Relaxed structures: La2Ti2O7

In La2Ti2O7, one La atom in 8 was replaced by Sr or Ce. All runs used one cell of 44 atoms, in which the atoms and the lattice relaxed.

La2Ti2O7 (Fd-3m), relaxed in PBE:
{"group": "Fd-3m", "origin": 2, "cell": {"a": 10.482}, "sites": [["La", "16c", 0, 0, 0], ["O", "8a", 0.125, 0.125, 0.125], ["O", "48f", 0.0725, 0.375, 0.875], ["Ti", "16d", 0, 0, 0.5]]}

Sr substituting for La in La2Ti2O7 (Fd-3m), 1 in 8, spin-polarized, relaxed in PBE:
{"group": "P2/m", "cell": {"a": 7.404, "b": 7.433, "c": 10.485, "beta": 90.36}, "sites": [["La", "1b", 0, 0.5, 0], ["La", "1e", 0.5, 0.5, 0], ["La", "1g", 0.5, 0, 0.5], ["La", "4o", 0.2456, 0.2488, 0.7483], ["O", "2m", 0.2489, 0, 0.9286], ["O", "2m", 0.2557, 0, 0.6273], ["O", "2m", 0.2558, 0, 0.3154], ["O", "2n", 0.2488, 0.5, 0.8739], ["O", "2n", 0.25, 0.5, 0.5726], ["O", "2n", 0.2519, 0.5, 0.1743], ["O", "4o", 0.0527, 0.1973, 0.1247], ["O", "4o", 0.0567, 0.3086, 0.3727], ["O", "4o", 0.4468, 0.3042, 0.3752], ["O", "4o", 0.4492, 0.1974, 0.1246], ["Sr", "1c", 0, 0, 0.5], ["Ti", "1a", 0, 0, 0], ["Ti", "1d", 0.5, 0, 0], ["Ti", "1f", 0, 0.5, 0.5], ["Ti", "1h", 0.5, 0.5, 0.5], ["Ti", "4o", 0.2511, 0.2501, 0.2501]]}

Ce substituting for La in La2Ti2O7 (Fd-3m), 1 in 8, spin-polarized, relaxed in PBE:
{"group": "P2/m", "cell": {"a": 7.403, "b": 7.405, "c": 10.468, "beta": 90.04}, "sites": [["Ce", "1g", 0.5, 0, 0.5], ["La", "1b", 0, 0.5, 0], ["La", "1c", 0, 0, 0.5], ["La", "1e", 0.5, 0.5, 0], ["La", "4o", 0.251, 0.2499, 0.7493], ["O", "2m", 0.25, 0, 0.9267], ["O", "2m", 0.2522, 0, 0.3246], ["O", "2m", 0.2553, 0, 0.622], ["O", "2n", 0.2498, 0.5, 0.5727], ["O", "2n", 0.2499, 0.5, 0.8745], ["O", "2n", 0.2506, 0.5, 0.1784], ["O", "4o", 0.0519, 0.3018, 0.3751], ["O", "4o", 0.053, 0.1973, 0.1252], ["O", "4o", 0.4475, 0.1977, 0.125], ["O", "4o", 0.4488, 0.3004, 0.3757], ["Ti", "1a", 0, 0, 0], ["Ti", "1d", 0.5, 0, 0], ["Ti", "1f", 0, 0.5, 0.5], ["Ti", "1h", 0.5, 0.5, 0.5], ["Ti", "4o", 0.2503, 0.2499, 0.2504]]}
